Relaxed structures: MgSiO3

Films of MgSiO3 with (100) faces were cut to different thicknesses. Each has the bulk's composition, and bare surfaces. Indices refer to the conventional cell of the ordered crystal (C2/m). The in-plane lattice was held at the bulk's, and all atoms relaxed.

The (100) surface of MgSiO3 (C2/m), 6.2 Å film, relaxed in PBEsol (VASP):
10
Lattice="2.9023 0 0 0 5.6073 0 0 0 18.6632" pbc="T T F"
O 1.451 1.588 6.431
Si 0 1.431 7.257
O 0 5.554 7.929
O 0 2.735 8.295
Mg 1.451 4.264 8.334
Mg 0 2.468 10.329
O 1.451 3.996 10.368
O 1.451 1.177 10.734
Si 1.451 5.3 11.407
O 0 5.144 12.232

The (100) surface of MgSiO3 (C2/m), 12.3 Å film, relaxed in PBEsol (VASP):
20
Lattice="2.9023 0 0 0 5.6073 0 0 0 24.8245" pbc="T T F"
O 1.451 1.611 6.448
Si 0 1.44 7.273
O 0 5.544 7.904
O 0 2.743 8.312
Mg 1.451 4.246 8.283
O 1.451 4.031 10.347
Mg 0 2.519 10.389
O 1.451 1.181 10.563
Si 1.451 5.365 11.293
O 0 5.27 12.185
O 0 2.586 12.64
Si 1.451 2.491 13.531
O 1.451 1.068 14.262
Mg 0 5.337 14.436
O 1.451 3.825 14.478
Mg 1.451 3.61 16.542
O 0 5.113 16.512
O 0 2.312 16.921
Si 0 0.809 17.551
O 1.451 0.638 18.376

The (100) surface of MgSiO3 (C2/m), 18.5 Å film, relaxed in PBEsol (VASP):
30
Lattice="2.9023 0 0 0 5.6073 0 0 0 30.9858" pbc="T T F"
O 1.451 1.629 6.441
Si 0 1.458 7.266
O 0 5.562 7.897
O 0 2.762 8.305
Mg 1.451 4.264 8.272
O 1.451 4.049 10.335
Mg 0 2.539 10.385
O 1.451 1.201 10.555
Si 1.451 5.383 11.281
O 0 5.283 12.17
O 0 2.603 12.649
Si 1.451 2.502 13.543
O 1.451 1.063 14.244
Mg 0 5.33 14.391
O 1.451 3.839 14.486
O 0 5.141 16.5
Mg 1.451 3.651 16.594
O 0 2.311 16.741
Si 0 0.872 17.443
O 1.451 0.771 18.337
O 1.451 3.697 18.816
Si 0 3.597 19.705
O 0 2.172 20.431
Mg 1.451 0.834 20.601
O 0 4.931 20.651
O 1.451 0.612 22.681
Mg 0 4.717 22.714
O 1.451 3.418 23.089
Si 1.451 1.915 23.72
O 0 1.744 24.545
